Relaxed structures: HfTiC2

In HfTiC2, one Ti atom in 7 was replaced by Mg, Zr or Nb. All runs used one cell of 28 atoms, in which the atoms and the lattice relaxed.

Mg substituting for Ti in HfTiC2 (R-3m), 1 in 7, relaxed in PBE (VASP):
{"group": "R-3", "cell": {"a": 8.48, "c": 15.545}, "sites": [["C", "6c", 0, 0, 0.2526], ["C", "18f", 0.0454, 0.8088, 0.4123], ["C", "18f", 0.0499, 0.8013, 0.919], ["Hf", "3b", 0, 0, 0.5], ["Hf", "18f", 0.0485, 0.8113, 0.1654], ["Mg", "3a", 0, 0, 0], ["Ti", "18f", 0.0485, 0.8096, 0.6666]]}

Zr substituting for Ti in HfTiC2 (R-3m), 1 in 7, relaxed in PBE (VASP):
{"group": "R-3", "cell": {"a": 8.482, "c": 15.653}, "sites": [["C", "6c", 0, 0, 0.2542], ["C", "18f", 0.0473, 0.81, 0.4126], ["C", "18f", 0.0492, 0.8051, 0.9188], ["Hf", "3b", 0, 0, 0.5], ["Hf", "18f", 0.0491, 0.81, 0.1671], ["Ti", "18f", 0.0459, 0.8103, 0.6666], ["Zr", "3a", 0, 0, 0]]}

Nb substituting for Ti in HfTiC2 (R-3m), 1 in 7, relaxed in PBE (VASP):
{"group": "R-3", "cell": {"a": 8.444, "c": 15.592}, "sites": [["C", "6c", 0, 0, 0.2457], ["C", "18f", 0.0476, 0.2379, 0.9126], ["C", "18f", 0.048, 0.2392, 0.4202], ["Hf", "3a", 0, 0, 0], ["Hf", "18f", 0.0479, 0.2388, 0.6672], ["Nb", "3b", 0, 0, 0.5], ["Ti", "18f", 0.0468, 0.2367, 0.1666]]}
